Relaxed structures: Cd3ZnS4

One point defect at a time was put into strained Cd3ZnS4: S vacancy; Cd vacancy (site 2 of 2); Zn interstitial. The perfect cell has 32 atoms. Its lattice was held, and the atoms relaxed.

Cd3ZnS4 (P-42m), under -0.5% of biaxial strain in the (001) plane, relaxed in PBEsol:
{"group": "P-42m", "cell": {"a": 5.676, "c": 5.745}, "sites": [["Cd", "1d", 0.5, 0.5, 0], ["Cd", "2f", 0, 0.5, 0.5], ["S", "4n", 0.2368, 0.2368, 0.7631], ["Zn", "1a", 0, 0, 0]]}

A neutral S vacancy in Cd3ZnS4 (P-42m), under -0.5% of biaxial strain in the (001) plane, 32-atom cell, relaxed in PBEsol:
31
Lattice="5.6761 -5.6761 -5.7446 5.6761 5.6761 5.7446 -5.6761 -5.6761 5.7446" pbc="T T T"
Cd 2.866 -5.674 -2.899
Cd 5.659 -2.841 -2.773
S 1.362 -4.285 -1.38
Zn 0.317 -5.993 -0.32
Cd 2.842 -2.742 0.017
S 7.032 -1.355 1.35
S -1.331 -9.968 1.35
S 1.355 -7.031 1.406
S 4.292 -4.345 1.35
S 1.215 -1.436 1.435
S 4.343 1.333 1.4
Cd -2.598 -5.224 2.633
Cd -0.452 -3.078 2.633
Cd 5.674 -2.866 2.846
Cd 2.739 0.016 2.867
Cd 2.841 -5.659 2.971
S -1.421 -6.894 4.295
S 1.217 -4.256 4.295
S -4.321 -4.344 4.374
S -1.332 -1.355 4.374
S 4.285 -1.362 4.365
S 1.437 1.42 4.511
S 4.256 4.239 4.511
Zn 0.007 -5.683 5.713
Cd -2.814 -2.862 5.749
Zn 0.032 -0.005 5.737
Zn 5.681 5.644 5.737
Cd 2.742 -2.842 5.762
Cd 3.081 2.595 6.198
S 1.436 -1.215 7.18
Cd -0.016 -2.739 8.612

A neutral Cd vacancy (site 2 of 2) in Cd3ZnS4 (P-42m), under -0.5% of biaxial strain in the (001) plane, 32-atom cell, spin-polarized, relaxed in PBEsol:
{"group": "I222", "cell": {"a": 11.352, "b": 11.352, "c": 11.489}, "sites": [["Cd", "2b", 0, 0.5, 0.5], ["Cd", "2c", 0, 0, 0.5], ["Cd", "2d", 0, 0.5, 0], ["Cd", "8k", 0.003, 0.2416, 0.2458], ["Cd", "8k", 0.2441, 0.2407, 0.0029], ["S", "8k", 0.1261, 0.1055, 0.1276], ["S", "8k", 0.1299, 0.3803, 0.3659], ["S", "8k", 0.1307, 0.378, 0.8692], ["S", "8k", 0.1347, 0.1203, 0.629], ["Zn", "8k", 0.2493, 0.0026, 0.2499]]}

A neutral Zn interstitial in Cd3ZnS4 (P-42m), under -0.5% of biaxial strain in the (001) plane, 32-atom cell, relaxed in PBEsol:
{"group": "I-42m", "cell": {"a": 11.352, "c": 11.489}, "sites": [["Cd", "4d", 0, 0.5, 0.25], ["Cd", "4e", 0, 0, 0.2506], ["Cd", "8f", 0, 0.2498, 0], ["Cd", "8g", 0, 0.2501, 0.5], ["S", "8i", 0.1297, 0.1297, 0.1315], ["S", "8i", 0.1397, 0.1397, 0.6395], ["S", "16j", 0.1297, 0.3687, 0.3704], ["Zn", "2b", 0, 0, 0.5], ["Zn", "8i", 0.2435, 0.2435, 0.2566]]}
